Relaxed structures: C6H16O4P2

In C6H16O4P2, every C atom was replaced by Si or Sn. Each began in the structure of C6H16O4P2, and the atoms and the lattice relaxed within its symmetry.

C6H16O4P2 (P-1), relaxed in rVV10:
{"group": "P-1", "cell": {"a": 4.891, "b": 6.289, "c": 8.833, "alpha": 99.59, "beta": 98.75, "gamma": 110.12}, "sites": [["C", "2i", 0.1437, 0.4106, 0.2996], ["C", "2i", 0.3814, 0.7722, 0.1435], ["C", "2i", 0.3883, 0.8734, 0.478], ["H", "2i", 0.0598, 0.553, 0.7322], ["H", "2i", 0.0629, 0.2354, 0.076], ["H", "2i", 0.099, 0.9347, 0.1627], ["H", "2i", 0.1475, 0.3588, 0.4125], ["H", "2i", 0.1585, 0.8615, 0.4355], ["H", "2i", 0.3882, 0.7978, 0.582], ["H", "2i", 0.3923, 0.6458, 0.0446], ["H", "2i", 0.4487, 0.0564, 0.8524], ["O", "2i", 0.0842, 0.7761, 0.1121], ["O", "2i", 0.1449, 0.221, 0.1831], ["P", "2i", 0.4864, 0.6805, 0.3284]]}
